Relaxed structures: Mg2TiO4

One point defect at a time was put into Mg2TiO4: Mg vacancy; Ti vacancy; Mg-on-Ti antisite. The perfect cell has 28 atoms. Its lattice was held, and the atoms relaxed.

A neutral Mg vacancy in Mg2TiO4 (Fd-3m), 28-atom cell, spin-polarized, relaxed in PBE:
{"group": "P2/m", "cell": {"a": 5.983, "b": 5.983, "c": 8.461, "beta": 90.0}, "sites": [["Mg", "1b", 0, 0.5, 0], ["Mg", "1c", 0, 0, 0.5], ["Mg", "1e", 0.5, 0.5, 0], ["Mg", "4o", 0.2611, 0.246, 0.7454], ["O", "2m", 0.0081, 0, 0.7497], ["O", "2m", 0.4981, 0, 0.2364], ["O", "2n", 0.0129, 0.5, 0.7574], ["O", "2n", 0.4983, 0.5, 0.2506], ["O", "4o", 0.2245, 0.2586, 0.5008], ["O", "4o", 0.2498, 0.2556, 0.9966], ["Ti", "2m", 0.2433, 0, 0.1203], ["Ti", "2n", 0.237, 0.5, 0.3672]]}

A neutral Ti vacancy in Mg2TiO4 (Fd-3m), 28-atom cell, spin-polarized, relaxed in PBE:
{"group": "P-4m2", "cell": {"a": 5.983, "c": 8.461}, "sites": [["Mg", "4j", 0, 0.237, 0.8712], ["Mg", "4k", 0.2475, 0.5, 0.6209], ["O", "4j", 0, 0.246, 0.1226], ["O", "4j", 0, 0.2529, 0.6213], ["O", "4k", 0.1971, 0.5, 0.8595], ["O", "4k", 0.2545, 0.5, 0.3719], ["Ti", "1d", 0, 0, 0.5], ["Ti", "2g", 0, 0.5, 0.2444]]}

A neutral Mg-on-Ti antisite in Mg2TiO4 (Fd-3m), 28-atom cell, spin-polarized, relaxed in PBE:
{"group": "P-4m2", "cell": {"a": 5.983, "c": 8.461}, "sites": [["Mg", "1b", 0.5, 0.5, 0], ["Mg", "4j", 0, 0.2467, 0.8703], ["Mg", "4k", 0.2454, 0.5, 0.6232], ["O", "4j", 0, 0.2476, 0.1225], ["O", "4j", 0, 0.2531, 0.6219], ["O", "4k", 0.227, 0.5, 0.8637], ["O", "4k", 0.2555, 0.5, 0.3724], ["Ti", "1d", 0, 0, 0.5], ["Ti", "2g", 0, 0.5, 0.2467]]}
